Relaxed structures: CoSi2

One point defect at a time was put into CoSi2: Si vacancy; Co vacancy. The perfect cell has 24 atoms. Its lattice was held, and the atoms relaxed.

A neutral Co vacancy in CoSi2 (Fm-3m), 24-atom cell, relaxed in PBE:
{"group": "Fm-3m", "cell": {"a": 10.719}, "sites": [["Co", "4b", 0, 0, 0.5], ["Co", "24d", 0, 0.25, 0.25], ["Si", "32f", 0.1237, 0.1237, 0.1237], ["Si", "32f", 0.1248, 0.1248, 0.3752]]}
